Relaxed structures: Na2SiMoN4

Biaxial strain was applied to Na2SiMoN4 in the (001) plane. Positive strain is tensile. Indices refer to the conventional cell of the ordered crystal (I-4). The atoms and the rest of the lattice relaxed, so that the only stress is the imposed one.

Na2SiMoN4 (I-4), relaxed in r2SCAN+D3(BJ)-ATM (our DFT code):
{"group": "I-4", "cell": {"a": 5.152, "c": 8.031}, "sites": [["Mo", "2c", 0, 0.5, 0.25], ["N", "8g", 0.1413, 0.239, 0.3788], ["Na", "2a", 0, 0, 0], ["Na", "2d", 0, 0.5, 0.75], ["Si", "2b", 0, 0, 0.5]]}

Na2SiMoN4 (I-4), relaxed in vdW-DF-C09 (SIESTA):
{"group": "I-4", "cell": {"a": 5.196, "c": 8.041}, "sites": [["Mo", "2c", 0, 0.5, 0.25], ["N", "8g", 0.1442, 0.2396, 0.3785], ["Na", "2a", 0, 0, 0], ["Na", "2d", 0, 0.5, 0.75], ["Si", "2b", 0, 0, 0.5]]}

Na2SiMoN4 (I-4), +1.5% biaxial strain in the (001) plane, relaxed in HSE06 (our DFT code):
{"group": "I-4", "cell": {"a": 5.246, "c": 7.951}, "sites": [["Mo", "2c", 0, 0.5, 0.25], ["N", "8g", 0.132, 0.2405, 0.3784], ["Na", "2a", 0, 0, 0], ["Na", "2d", 0, 0.5, 0.75], ["Si", "2b", 0, 0, 0.5]]}

Na2SiMoN4 (I-4), +1.5% biaxial strain in the (001) plane, relaxed in PBEsol (our DFT code):
{"group": "I-4", "cell": {"a": 5.242, "c": 7.976}, "sites": [["Mo", "2c", 0, 0.5, 0.25], ["N", "8g", 0.1357, 0.2398, 0.3786], ["Na", "2a", 0, 0, 0], ["Na", "2d", 0, 0.5, 0.75], ["Si", "2b", 0, 0, 0.5]]}

Na2SiMoN4 (I-4), +1.5% biaxial strain in the (001) plane, relaxed in r2SCAN (our DFT code):
{"group": "I-4", "cell": {"a": 5.248, "c": 7.932}, "sites": [["Mo", "2c", 0, 0.5, 0.25], ["N", "8g", 0.1357, 0.2395, 0.3789], ["Na", "2a", 0, 0, 0], ["Na", "2d", 0, 0.5, 0.75], ["Si", "2b", 0, 0, 0.5]]}

Na2SiMoN4 (I-4), +1.5% biaxial strain in the (001) plane, relaxed in vdW-DF-C09 (SIESTA):
{"group": "I-4", "cell": {"a": 5.274, "c": 7.888}, "sites": [["Mo", "2c", 0, 0.5, 0.25], ["N", "8g", 0.1415, 0.2403, 0.3789], ["Na", "2a", 0, 0, 0], ["Na", "2d", 0, 0.5, 0.75], ["Si", "2b", 0, 0, 0.5]]}

Na2SiMoN4 (I-4), +3% biaxial strain in the (001) plane, relaxed in HSE06 (our DFT code):
{"group": "I-4", "cell": {"a": 5.324, "c": 7.83}, "sites": [["Mo", "2c", 0, 0.5, 0.25], ["N", "8g", 0.1282, 0.241, 0.3787], ["Na", "2a", 0, 0, 0], ["Na", "2d", 0, 0.5, 0.75], ["Si", "2b", 0, 0, 0.5]]}

Na2SiMoN4 (I-4), +3% biaxial strain in the (001) plane, relaxed in PBEsol (our DFT code):
{"group": "I-4", "cell": {"a": 5.319, "c": 7.847}, "sites": [["Mo", "2c", 0, 0.5, 0.25], ["N", "8g", 0.1321, 0.2404, 0.3789], ["Na", "2a", 0, 0, 0], ["Na", "2d", 0, 0.5, 0.75], ["Si", "2b", 0, 0, 0.5]]}

Na2SiMoN4 (I-4), +3% biaxial strain in the (001) plane, relaxed in r2SCAN (our DFT code):
{"group": "I-4", "cell": {"a": 5.326, "c": 7.804}, "sites": [["Mo", "2c", 0, 0.5, 0.25], ["N", "8g", 0.1322, 0.24, 0.3792], ["Na", "2a", 0, 0, 0], ["Na", "2d", 0, 0.5, 0.75], ["Si", "2b", 0, 0, 0.5]]}

Na2SiMoN4 (I-4), +3% biaxial strain in the (001) plane, relaxed in vdW-DF-C09 (SIESTA):
{"group": "I-4", "cell": {"a": 5.352, "c": 7.747}, "sites": [["Mo", "2c", 0, 0.5, 0.25], ["N", "8g", 0.1385, 0.2409, 0.3793], ["Na", "2a", 0, 0, 0], ["Na", "2d", 0, 0.5, 0.75], ["Si", "2b", 0, 0, 0.5]]}

Na2SiMoN4 (I-4), +4.5% biaxial strain in the (001) plane, relaxed in HSE06 (our DFT code):
{"group": "I-4", "cell": {"a": 5.401, "c": 7.717}, "sites": [["Mo", "2c", 0, 0.5, 0.25], ["N", "8g", 0.124, 0.2416, 0.3791], ["Na", "2a", 0, 0, 0], ["Na", "2d", 0, 0.5, 0.75], ["Si", "2b", 0, 0, 0.5]]}

Na2SiMoN4 (I-4), +4.5% biaxial strain in the (001) plane, relaxed in PBEsol (our DFT code):
{"group": "I-4", "cell": {"a": 5.397, "c": 7.727}, "sites": [["Mo", "2c", 0, 0.5, 0.25], ["N", "8g", 0.1282, 0.241, 0.3794], ["Na", "2a", 0, 0, 0], ["Na", "2d", 0, 0.5, 0.75], ["Si", "2b", 0, 0, 0.5]]}

Na2SiMoN4 (I-4), +4.5% biaxial strain in the (001) plane, relaxed in r2SCAN (our DFT code):
{"group": "I-4", "cell": {"a": 5.404, "c": 7.685}, "sites": [["Mo", "2c", 0, 0.5, 0.25], ["N", "8g", 0.1283, 0.2405, 0.3796], ["Na", "2a", 0, 0, 0], ["Na", "2d", 0, 0.5, 0.75], ["Si", "2b", 0, 0, 0.5]]}

Na2SiMoN4 (I-4), +4.5% biaxial strain in the (001) plane, relaxed in r2SCAN+D3(BJ)-ATM (our DFT code):
{"group": "I-4", "cell": {"a": 5.384, "c": 7.635}, "sites": [["Mo", "2c", 0, 0.5, 0.25], ["N", "8g", 0.1312, 0.2405, 0.3797], ["Na", "2a", 0, 0, 0], ["Na", "2d", 0, 0.5, 0.75], ["Si", "2b", 0, 0, 0.5]]}

Na2SiMoN4 (I-4), +4.5% biaxial strain in the (001) plane, relaxed in vdW-DF-C09 (SIESTA):
{"group": "I-4", "cell": {"a": 5.43, "c": 7.613}, "sites": [["Mo", "2c", 0, 0.5, 0.25], ["N", "8g", 0.1352, 0.2416, 0.3798], ["Na", "2a", 0, 0, 0], ["Na", "2d", 0, 0.5, 0.75], ["Si", "2b", 0, 0, 0.5]]}

Na2SiMoN4 (I-4), +4.5% biaxial strain in the (001) plane, other dimensions held, relaxed in HSE06 (our DFT code):
{"group": "I-4", "cell": {"a": 5.401, "c": 8.08}, "sites": [["Mo", "2c", 0, 0.5, 0.25], ["N", "8g", 0.115, 0.2412, 0.3782], ["Na", "2a", 0, 0, 0], ["Na", "2d", 0, 0.5, 0.75], ["Si", "2b", 0, 0, 0.5]]}

Na2SiMoN4 (I-4), +4.5% biaxial strain in the (001) plane, other dimensions held, relaxed in PBEsol (our DFT code):
{"group": "I-4", "cell": {"a": 5.397, "c": 8.111}, "sites": [["Mo", "2c", 0, 0.5, 0.25], ["N", "8g", 0.1187, 0.2405, 0.3783], ["Na", "2a", 0, 0, 0], ["Na", "2d", 0, 0.5, 0.75], ["Si", "2b", 0, 0, 0.5]]}

Na2SiMoN4 (I-4), +4.5% biaxial strain in the (001) plane, other dimensions held, relaxed in r2SCAN (our DFT code):
{"group": "I-4", "cell": {"a": 5.404, "c": 8.067}, "sites": [["Mo", "2c", 0, 0.5, 0.25], ["N", "8g", 0.1192, 0.2401, 0.3787], ["Na", "2a", 0, 0, 0], ["Na", "2d", 0, 0.5, 0.75], ["Si", "2b", 0, 0, 0.5]]}

Na2SiMoN4 (I-4), +4.5% biaxial strain in the (001) plane, other dimensions held, relaxed in vdW-DF-C09 (SIESTA):
{"group": "I-4", "cell": {"a": 5.43, "c": 8.041}, "sites": [["Mo", "2c", 0, 0.5, 0.25], ["N", "8g", 0.1251, 0.2409, 0.3785], ["Na", "2a", 0, 0, 0], ["Na", "2d", 0, 0.5, 0.75], ["Si", "2b", 0, 0, 0.5]]}
